Relaxed structures: LaSc3O6

In LaSc3O6, every La atom was replaced by Al or Lu. Each began in the structure of LaSc3O6, and the atoms and the lattice relaxed within its symmetry.

LaSc3O6 (R3), relaxed in r2SCAN+rVV10:
{"group": "R3", "cell": {"a": 5.53, "c": 14.263}, "sites": [["La", "3a", 0, 0, 0.3841], ["O", "9b", 0.011, 0.3628, 0.908], ["O", "9b", 0.0256, 0.6009, 0.4142], ["Sc", "3a", 0, 0, 0.1519], ["Sc", "3a", 0, 0, 0.6423], ["Sc", "3a", 0, 0, 0.855]]}

AlSc3O6 (R3), relaxed in r2SCAN:
{"group": "R3", "cell": {"a": 5.197, "c": 13.838}, "sites": [["Al", "3a", 0, 0, 0.6504], ["O", "9b", 0.005, 0.6331, 0.9175], ["O", "9b", 0.0124, 0.2939, 0.745], ["Sc", "3a", 0, 0, 0.1439], ["Sc", "3a", 0, 0, 0.3569], ["Sc", "3a", 0, 0, 0.8614]]}

AlSc3O6 (R3), relaxed in r2SCAN+rVV10:
{"group": "R3", "cell": {"a": 5.189, "c": 13.791}, "sites": [["Al", "3a", 0, 0, 0.3496], ["O", "9b", 0.0389, 0.7006, 0.4159], ["O", "9b", 0.0521, 0.3728, 0.9217], ["Sc", "3a", 0, 0, 0.1384], ["Sc", "3a", 0, 0, 0.6428], ["Sc", "3a", 0, 0, 0.8561]]}

LuSc3O6 (R3), relaxed in r2SCAN:
{"group": "R3", "cell": {"a": 5.408, "c": 14.35}, "sites": [["Lu", "3a", 0, 0, 0.3607], ["O", "9b", 0.0049, 0.306, 0.2481], ["O", "9b", 0.0203, 0.7185, 0.7501], ["Sc", "3a", 0, 0, 0.1461], ["Sc", "3a", 0, 0, 0.6436], ["Sc", "3a", 0, 0, 0.8552]]}

LuSc3O6 (R3), relaxed in PBEsol:
{"group": "R3", "cell": {"a": 5.387, "c": 14.256}, "sites": [["Lu", "3a", 0, 0, 0.639], ["O", "9b", 0.0328, 0.3613, 0.4186], ["O", "9b", 0.0529, 0.6876, 0.9167], ["Sc", "3a", 0, 0, 0.1446], ["Sc", "3a", 0, 0, 0.3566], ["Sc", "3a", 0, 0, 0.8541]]}

LuSc3O6 (R3), relaxed in r2SCAN+rVV10:
{"group": "R3", "cell": {"a": 5.398, "c": 14.293}, "sites": [["Lu", "3a", 0, 0, 0.639], ["O", "9b", 0.0325, 0.3609, 0.4186], ["O", "9b", 0.0522, 0.6872, 0.9167], ["Sc", "3a", 0, 0, 0.1446], ["Sc", "3a", 0, 0, 0.3565], ["Sc", "3a", 0, 0, 0.854]]}

LuSc3O6 (R3), held on the lattice of LaSc3O6, relaxed in r2SCAN:
{"group": "R3", "cell": {"a": 5.54, "c": 14.334}, "sites": [["Lu", "3a", 0, 0, 0.3606], ["O", "9b", 0.0053, 0.3052, 0.2482], ["O", "9b", 0.0187, 0.7183, 0.7504], ["Sc", "3a", 0, 0, 0.1452], ["Sc", "3a", 0, 0, 0.6434], ["Sc", "3a", 0, 0, 0.8552]]}

LuSc3O6 (R3), held on the lattice of LaSc3O6, relaxed in PBEsol:
{"group": "R3", "cell": {"a": 5.512, "c": 14.233}, "sites": [["Lu", "3a", 0, 0, 0.639], ["O", "9b", 0.0339, 0.3619, 0.4185], ["O", "9b", 0.0526, 0.686, 0.9164], ["Sc", "3a", 0, 0, 0.1445], ["Sc", "3a", 0, 0, 0.3568], ["Sc", "3a", 0, 0, 0.8549]]}

LuSc3O6 (R3), held on the lattice of LaSc3O6, relaxed in r2SCAN+rVV10:
{"group": "R3", "cell": {"a": 5.53, "c": 14.264}, "sites": [["Lu", "3a", 0, 0, 0.639], ["O", "9b", 0.0336, 0.3616, 0.4186], ["O", "9b", 0.0519, 0.6856, 0.9164], ["Sc", "3a", 0, 0, 0.1444], ["Sc", "3a", 0, 0, 0.3567], ["Sc", "3a", 0, 0, 0.8549]]}
